Orthorhombic CoGa2O6 from first principles

CoGa2O6 was modelled from IrGa2O6 (Pnnm) by replacing Ir by Co.

VASP relaxed the cell in r2SCAN, with PBE PAW potentials (O, Co, Ga_d), a 520 eV cutoff, Gaussian smearing of 0.1 eV. A copy was also relaxed with PBEsol (VASP) and the machine-learned potential PET-OMat-S.

Computing times, on virtual CPUs of a shared Intel Xeon server
Method | k-points | One run
r2SCAN (VASP) | 7×6×4 | 19 min on 16 CPUs
PBEsol (VASP) | 7×6×4 | 6.4 min on 16 CPUs
HSE06 (VASP) | 4×3×2 | 48 min on 16 CPUs
PET-OMat-S | n/a | under 1 s on 1 CPU
One run is the wall time to compute the 18-atom cell from scratch, at fixed geometry with those k-points, plus any analysis of its bands, orbitals and charges, which differs between methods.

r2SCAN often misses the gap of magnetic compounds like this one. Bulk CoGa2O6 was computed with parallel spins. At its relaxed geometry under PBEsol, one antiparallel start ends about 80 meV per magnetic atom higher, and no other order was tried.

data_CoGa2O6
_symmetry_space_group_name_H-M 'Pnnm'
_symmetry_Int_Tables_number 58
_cell_length_a 4.495
_cell_length_b 4.946
_cell_length_c 8.24
_cell_angle_alpha 90
_cell_angle_beta 90
_cell_angle_gamma 90
loop_
_atom_site_label
_atom_site_fract_x
_atom_site_fract_y
_atom_site_fract_z
O1 0.2023 0.1792 0
O2 0.2762 0.1591 0.34
Ga1 0 0 0.1908
Co1 0 0.5 0

Property | Method and value
Formation energy (eV/atom) | r2SCAN gives −1.308, PBEsol gives −1.226
Spin moment per atom (μB) | r2SCAN gives 0.33, PBEsol gives 0.33
Volume per atom (Å³) | r2SCAN gives 10.18, PBEsol gives 10.14, PET-OMat-S gives 10.57
Bulk modulus (GPa) | PET-OMat-S gives 111

It has no band gap in r2SCAN, and the states at the Fermi level are mainly O p and Co d. PBEsol+DMFT in the program w2dynamics has no result, as it moved more charge than its fixed density allows.

At 0 K, PET-OMat-S finds no imaginary vibration in a supercell of 72 atoms.